Hexagonal Pd4GeTi from first principles

Pd4GeTi was built from Pt4GeSi (P-6m2; itself made from Co2Ge by substitution) by replacing Pt by Pd, then replacing Si by Sn, then replacing Sn by Ti.

How was it computed?
We optimised the atoms and lattice with plane-wave PBEsol in GPAW, keeping the symmetry. For comparison we relaxed it with the machine-learned potential SevenNet-l3i5.

Computing times, on virtual CPUs of a shared server
Method | k-points | One run
PBEsol (GPAW) | 10×10×7 | 2.1 min on 2 CPUs
r2SCAN (VASP) | 10×10×7 | not given
SevenNet-l3i5 | n/a | under 1 s on 1 CPU
One run is the wall time to compute the 6-atom cell from scratch, at fixed geometry with those k-points, plus any analysis of its bands, orbitals and charges, which differs between methods.

A machine-learned potential finds that this structure, once disturbed, distorts and gains at least 72 meV per atom. The density of states is a broadened average over interpolated bands, and can be 20% or more from the value at the Fermi level itself.

Where are the atoms?
The crystal is hexagonal (P-6m2). Its primitive cell in extended XYZ format, in Å:
6
Lattice="4.3427 0 0 -2.1713 3.7608 0 0 0 5.4252" pbc="T T T"
Ti 0 2.507 2.713
Ge 0 0 0
Pd 0 2.507 0
Pd 2.171 1.254 1.383
Pd 2.171 1.254 4.043
Pd 0 0 2.713

What is known of its stability?
At 0 K, SevenNet-l3i5 finds it unstable, with imaginary vibration in a supercell of 48 atoms (down to 56i cm⁻¹).

What does the calculation predict?
Formation energy (eV/atom): PBEsol gives −0.484, SevenNet-l3i5 gives −0.555
Volume per atom (Å³): PBEsol gives 14.77, SevenNet-l3i5 gives 15.35
Bulk modulus (GPa): SevenNet-l3i5 gives 154
Density of states at E_F (states/eV per atom): PBEsol gives 0.73

It has no band gap in PBEsol, and the states at the Fermi level are mainly Pd d and Ti d.